Crystal record: CuSn4 (I4/mmm)

CuSn4 was derived from CuIn4 (Fmmm; itself made from In by substitution) by replacing In by Sn.

How was it computed?
PBE: plane-wave DFT (VASP), gave the structure
PET-OMat-S: machine-learned potential, relaxed for itself

Computing times, on virtual CPUs of a shared server
Method | k-points | One run
PBE (VASP) | 11×11×11 | 3.8 min on 2 CPUs
LAK (VASP) | 11×11×11 | 14 min on 8 CPUs
PET-OMat-S | n/a | under 1 s on 1 CPU
One run is the wall time to compute the 5-atom cell from scratch, at fixed geometry with those k-points, plus any analysis of its bands, orbitals and charges, which differs between methods.

A machine-learned potential finds that this structure, once disturbed, distorts and gains at least 20 meV per atom. The density of states is a broadened average over interpolated bands, and can be 20% or more from the value at the Fermi level itself.

Where are the atoms?
The crystal is tetragonal (I4/mmm). Its primitive cell in fractional coordinates:
a, b, c = 3.246, 3.246, 11.856 Å; α, β, γ = 97.87°, 82.13°, 90°
Cu 0.5 0.5 0
Sn 0.0758 0.9242 0.8484
Sn 0.6958 0.3042 0.6084
Sn 0.3042 0.6958 0.3916
Sn 0.9242 0.0758 0.1516

What is known of its stability?
At 0 K, PET-OMat-S finds it unstable against strain. In PBE it is unstable against its elements.

What does the calculation predict?
Formation energy (eV/atom): PBE gives 0.088, PET-OMat-S gives 0.075
Volume per atom (Å³): PBE gives 24.51, PET-OMat-S gives 24.47
Density of states at E_F (states/eV per atom): PBE gives 0.46

It has no band gap in PBE, and the states at the Fermi level are mainly Sn p.